Crystal record: Ta2CoNi (Pmmm)

This crystal was modelled from W2CoNi (Pmmm; itself made from NiFe by substitution) by replacing W by Ta.

How was it computed?
PBEsol: plane-wave DFT, gave the structure
r2SCAN: meta-GGA DFT, relaxed for itself

Computing times, on virtual CPUs of a shared Intel Xeon (Granite Rapids) server
Method | k-points | Work | Runs | Total CPU time
PBEsol | 15×11×8 | 4 cells of 4 atoms, relaxed, some with phonons, elastic constants, plasma energy and resistivity | 117 | 24 h
r2SCAN | 15×11×8 | 4 cells of 4 atoms, relaxed, with plasma energy | 28 | 7 h
This crystal was computed as one of a series. A total includes any relaxation, mostly from another method's geometry, and further runs for band edges, spin states, other properties or references, whose cells and meshes can differ.

The properties listed below are for a state with no moment on Co or Ni. The plasma energy is the unscreened one, from the bands' slopes on the Fermi surface, which was sampled on a fine grid of its own, and not on the k-mesh. It is not the plasmon's energy, which is shifted by transitions between bands. Among metals that have been measured, Drude fits to optical data mostly come within 10% of such values for simple and noble metals. They are up to about 40% lower for transition metals and their compounds, and lower still for strongly correlated ones. The mean over directions is a root mean square. Spin-orbit coupling can matter with Ta: in tests on metals with 5d elements, it lowered the plasma energy by 5% typically and 17% at most. The resistivity is only the part that phonons cause in a perfect, ordered crystal, by the Boltzmann equation with harmonic phonons and no thermal expansion. In tests, half of 39 compounds measured 1.2 to 2 times PBEsol's, in part from their defects. A third measured more, carbides often several times as much, and a few somewhat less. Spin-orbit coupling is left out, and can matter with Ta: in tests with Ta, W, Re, Ir and Pt, leaving it out put the resistivity 4 to 36% low. The mean over directions is the inverse of the mean conductivity, and is near a polycrystal's value.

Where are the atoms?
The crystal is orthorhombic, Pmmm (No. 47), with a = 2.760 Å, b = 3.633 Å, c = 5.482 Å. Its sites are Co 1h (1/2, 1/2, 1/2); Ni 1f (1/2, 1/2, 0); Ta 2q (0, 0, 0.253).

What does the calculation predict?
Formation energy (eV/atom): PBEsol gives −0.155, r2SCAN gives −0.058
Volume per atom (Å³): PBEsol gives 13.74, r2SCAN gives 13.93
Resistivity from phonons at 300 K (mean over directions), in μΩ cm: PBEsol gives 20.4
Drude plasma energy (mean over directions), in eV: PBEsol gives 6.17, r2SCAN gives 6.19

It has no band gap in PBEsol, and the states at the Fermi level are mainly Ta d and Co d. The machine-learned potential SevenNet-0 has no result, as it relaxes the crystal to another structure. The force field EAM has no result, as it relaxes the parent to another structure.

What is known of its stability?
At 0 K, PBEsol finds no imaginary vibration in a supercell of 96 atoms.